Relaxed structures: Ge2Si

In strained Ge2Si, one Si atom in 10 was replaced by P, Mn or Sb. All runs used one cell of 30 atoms, in which the atoms and the lattice normal to the strained plane relaxed.

Ge2Si (F222), under -1% of biaxial strain in the (110) plane ({100} on the underlying cubic axes), relaxed in PBEsol (GPAW):
{"group": "F222", "cell": {"a": 5.551, "b": 5.643, "c": 16.577}, "sites": [["Ge", "4a", 0, 0, 0], ["Ge", "4d", 0.25, 0.25, 0.75], ["Ge", "8h", 0.25, 0.25, 0.0858], ["Si", "8g", 0, 0, 0.3323]]}

P substituting for Si in Ge2Si (F222), under -1% of biaxial strain in the (110) plane ({100} on the underlying cubic axes), 1 in 10, relaxed in PBEsol (GPAW):
30
Lattice="-2.6439 7.8954 2.8256 -0.8815 2.6325 -8.4788 -9.6221 2.6321 -2.8266" pbc="T T T"
Ge -9.601 7.03 -9.892
Si -4.422 4.394 -8.476
Si -7.869 6.138 -8.479
Ge -8.728 4.398 -7.076
Ge -3.547 6.139 -7.069
Ge -7.023 7.897 -7.071
Ge -10.447 9.656 -7.069
Si -6.984 3.527 -5.678
P -5.281 7.013 -5.653
Ge -12.25 10.499 -5.66
Ge -1.768 5.266 -5.639
Si -8.74 8.771 -5.628
Ge -2.666 3.477 -4.252
Ge -6.139 5.258 -4.235
Ge -9.607 7.025 -4.23
Ge -4.422 8.755 -4.237
Ge -7.889 10.53 -4.24
Ge -0.883 2.632 -2.826
Si -4.384 4.382 -2.838
Si -7.874 6.153 -2.827
Ge -11.39 7.928 -2.821
Si -6.172 9.621 -2.83
Ge -1.797 0.883 -1.401
Ge -5.264 2.641 -1.428
Ge -3.56 6.125 -1.414
Ge -7.018 7.881 -1.399
Ge -10.458 9.688 -1.411
Si -5.267 7.021 0.01
Si -8.747 8.779 -0.001
Ge -2.647 7.891 2.811

Mn substituting for Si in Ge2Si (F222), under -1% of biaxial strain in the (110) plane ({100} on the underlying cubic axes), 1 in 10, spin-polarized, relaxed in PBEsol (GPAW):
30
Lattice="-2.6433 7.8935 2.8399 -0.8834 2.6381 -8.5407 -9.6227 2.6339 -2.8504" pbc="T T T"
Ge -9.676 7.012 -9.969
Si -4.395 4.376 -8.559
Si -7.909 6.158 -8.563
Ge -3.606 6.177 -7.187
Ge -6.951 7.888 -7.202
Ge -8.687 4.423 -7.091
Ge -10.46 9.654 -7.129
Si -6.943 3.569 -5.668
Ge -1.842 5.29 -5.693
Mn -5.29 7.014 -5.699
Si -8.684 8.769 -5.729
Ge -12.222 10.543 -5.677
Ge -3.576 10.467 -5.704
Ge -9.563 7.037 -4.306
Ge -7.885 10.535 -4.279
Ge -2.692 3.509 -4.247
Ge -6.09 5.317 -4.195
Ge -4.45 8.696 -4.21
Ge -11.342 7.916 -2.881
Ge -0.885 2.633 -2.848
Si -4.4 4.368 -2.795
Si -7.896 6.121 -2.834
Si -6.164 9.66 -2.838
Ge -7.04 7.902 -1.451
Ge -1.8 0.845 -1.45
Ge -5.269 2.614 -1.406
Ge -3.525 6.138 -1.428
Ge -10.471 9.687 -1.429
Si -5.289 7.025 -0.062
Si -8.752 8.777 -0.008

Sb substituting for Si in Ge2Si (F222), under -1% of biaxial strain in the (110) plane ({100} on the underlying cubic axes), 1 in 10, relaxed in PBEsol (GPAW):
30
Lattice="-2.6441 7.896 2.8672 -0.8809 2.6307 -8.5982 -9.6219 2.6315 -2.8655" pbc="T T T"
Ge -9.593 7.03 -10.03
Si -4.402 4.334 -8.62
Si -7.881 6.111 -8.625
Ge -11.354 7.876 -8.568
Ge -3.401 6.046 -7.286
Ge -7.161 7.968 -7.296
Ge -10.484 9.684 -7.17
Ge -8.707 4.409 -7.138
Si -6.998 3.48 -5.732
Sb -5.279 7.012 -5.731
Si -8.779 8.798 -5.731
Ge -12.234 10.529 -5.694
Ge -2.684 3.503 -4.282
Ge -9.583 7.026 -4.325
Ge -7.9 10.525 -4.298
Ge -6.206 5.116 -4.167
Ge -4.361 8.915 -4.176
Ge -0.893 2.628 -2.866
Ge -9.609 2.665 -2.895
Ge -11.358 7.912 -2.902
Si -4.379 4.36 -2.82
Si -7.899 6.165 -2.837
Si -6.192 9.679 -2.842
Ge -1.796 0.85 -1.449
Ge -5.244 2.614 -1.421
Ge -3.554 6.127 -1.432
Ge -7.019 7.914 -1.444
Ge -10.47 9.641 -1.425
Si -5.277 7.041 -0.044
Si -8.74 8.781 0.001
